Crystal record: In6Bi3Pt (Cm)

In6Bi3Pt was derived from In3Sb2 (P-3m1) by replacing Sb by Bi, then replacing 25% of the Bi by Pt in an ordered pattern.

We optimised the atoms and lattice with plane-wave r2SCAN, keeping the symmetry. For comparison we relaxed it with PBEsol and the machine-learned potential PET-OMat-S.

Computing times, on virtual CPUs of a shared AMD EPYC server
Method | k-points | One run
r2SCAN | 9×9×9 | 4.7 min on 4 CPUs
PBEsol | 9×9×9 | 4 min on 2 CPUs
HSE06 | 9×9×9 | 3.1 min on 16 CPUs
PET-OMat-S | n/a | under 1 s on 1 CPU
One run is the wall time to compute the 10-atom cell from scratch, at fixed geometry with those k-points, plus any analysis of its bands, orbitals and charges, which differs between methods.

An atom moved by 1.2 Å as the cell relaxed, so its bonds may not be those that it was built with. The cell's proportions changed by 36% as it relaxed. The density of states is a broadened average over interpolated bands, and can be 20% or more from the value at the Fermi level itself. The k-mesh alone changes the proportions of a cell here by 30.0%, so axial ratios and single lattice constants are uncertain by about that much.

data_In6Bi3Pt
_symmetry_space_group_name_H-M 'Cm'
_symmetry_Int_Tables_number 8
_cell_length_a 17.645
_cell_length_b 4.328
_cell_length_c 8.017
_cell_angle_alpha 90
_cell_angle_beta 109.81
_cell_angle_gamma 90
loop_
_atom_site_label
_atom_site_fract_x
_atom_site_fract_y
_atom_site_fract_z
In1 0.9376 0 0.855
In2 0.4893 0 0.5738
In3 0.1932 0 0.55
In4 0.718 0 0.0569
In5 0.8122 0 0.4481
In6 0.3283 0 0.9856
Pt1 0.3561 0 0.6712
Bi1 0.9515 0 0.252
Bi2 0.6053 0 0.2852
Bi3 0.1085 0 0.8222

Method | Formation energy (eV/atom) | Volume per atom (Å³) | Bulk modulus (GPa) | Density of states within 0.4 eV of E_F (states/eV per atom)
r2SCAN | −0.122 | 28.80 | n/a | 0.43
PBEsol | −0.069 | 27.99 | n/a | 0.45
PET-OMat-S | −0.080 | 30.71 | 31 | n/a

It has no band gap in r2SCAN, and the states at the Fermi level are mainly In p and Bi p. It has none in HSE06 either.

At 0 K, r2SCAN finds no imaginary vibration at the zone centre.